Relaxed structures: Re4As6S3

In Re4As6S3, one Re atom in 8 (next to 3 As, 3 Re and 3 S) was replaced by V or Nb. All runs used one cell of 26 atoms, in which the atoms and the lattice relaxed.

V substituting for Re (next to 3 As, 3 Re and 3 S) in Re4As6S3 (R3m), 1 in 8, relaxed in PBEsol (GPAW):
{"group": "R3m", "cell": {"a": 7.002, "c": 33.89}, "sites": [["As", "3a", 0, 0, 0.0026], ["As", "3a", 0, 0, 0.1806], ["As", "3a", 0, 0, 0.4284], ["As", "3a", 0, 0, 0.5006], ["As", "3a", 0, 0, 0.6787], ["As", "3a", 0, 0, 0.9294], ["As", "9b", 0.1911, 0.3821, 0.5247], ["As", "9b", 0.1929, 0.3859, 0.0234], ["Re", "3a", 0, 0, 0.8], ["Re", "9b", 0.1982, 0.3964, 0.9021], ["Re", "9b", 0.2004, 0.4008, 0.4006], ["S", "9b", 0.1759, 0.3519, 0.772], ["S", "9b", 0.1781, 0.3563, 0.2716], ["V", "3a", 0, 0, 0.2967]]}

Nb substituting for Re (next to 3 As, 3 Re and 3 S) in Re4As6S3 (R3m), 1 in 8, relaxed in PBEsol (GPAW):
{"group": "R3m", "cell": {"a": 7.02, "c": 34.286}, "sites": [["As", "3a", 0, 0, 0.0713], ["As", "3a", 0, 0, 0.3199], ["As", "3a", 0, 0, 0.4996], ["As", "3a", 0, 0, 0.5712], ["As", "3a", 0, 0, 0.8197], ["As", "3a", 0, 0, 0.9974], ["As", "9b", 0.0464, 0.5232, 0.3076], ["As", "9b", 0.0493, 0.5246, 0.8092], ["Nb", "3a", 0, 0, 0.7025], ["Re", "3a", 0, 0, 0.1998], ["Re", "9b", 0.0613, 0.5306, 0.4323], ["Re", "9b", 0.0686, 0.5343, 0.9317], ["S", "9b", 0.0178, 0.5089, 0.5607], ["S", "9b", 0.0316, 0.5158, 0.0648]]}
